Monoclinic Mg2SiMoO7 from first principles

This crystal was derived from Cd2SiMoO7 (Cm; itself made from Cd2As2O7 by substitution) by replacing Cd by Mg.

How was it computed?
The geometry is from PBEsol (VASP, 520 eV cutoff) under symmetry constraints. Single-point runs followed with the hybrid HSE06 (VASP). Values from the machine-learned potential MACE-MPA-0 follow a separate relaxation.

Computing times, on virtual CPUs of a shared server
Method | k-points | One run
PBEsol (VASP) | 5×5×5 | 2.6 min on 1 CPU
HSE06 (VASP) | 3×3×3 | 6.3 min on 4 CPUs
MACE-MPA-0 | n/a | under 1 s on 1 CPU
One run is the wall time to compute the 11-atom cell from scratch, at fixed geometry with those k-points, plus any analysis of its bands, orbitals and charges, which differs between methods.

The HSE06 k-mesh misses a band edge, which was reached by a step of 0.09 eV along the PBEsol bands.

What does the calculation predict?
Property | Method and value
Band gap (eV) | PBEsol gives 2.48, HSE06 gives 3.97
Formation energy (eV/atom) | PBEsol gives −2.584
Volume per atom (Å³) | PBEsol gives 11.98, MACE-MPA-0 gives 12.44
Bulk modulus (GPa) | MACE-MPA-0 gives 103

In PBEsol the gap is indirect; the valence edge is mainly O p; the conduction edge is mainly Mo d and O p. Local-orbital PBE in the program CP2K has no result, as it failed a test of convergence.

What is known of its stability?
At 0 K, MACE-MPA-0 finds no imaginary vibration at the zone centre.

Where are the atoms?
data_Mg2SiMoO7
_symmetry_space_group_name_H-M 'Cm'
_symmetry_Int_Tables_number 8
_cell_length_a 6.327
_cell_length_b 8.599
_cell_length_c 4.943
_cell_angle_alpha 90
_cell_angle_beta 101.46
_cell_angle_gamma 90
loop_
_atom_site_label
_atom_site_fract_x
_atom_site_fract_y
_atom_site_fract_z
O1 0.272 0.3409 0.2861
O2 0.2392 0.1737 0.7058
O3 0.9832 0 0.9676
O4 0.5733 0 0.8186
O5 0.3913 0 0.2563
Si1 0.7615 0 0.1065
Mo1 0.2526 0 0.901
Mg1 0.0079 0.3085 0.4831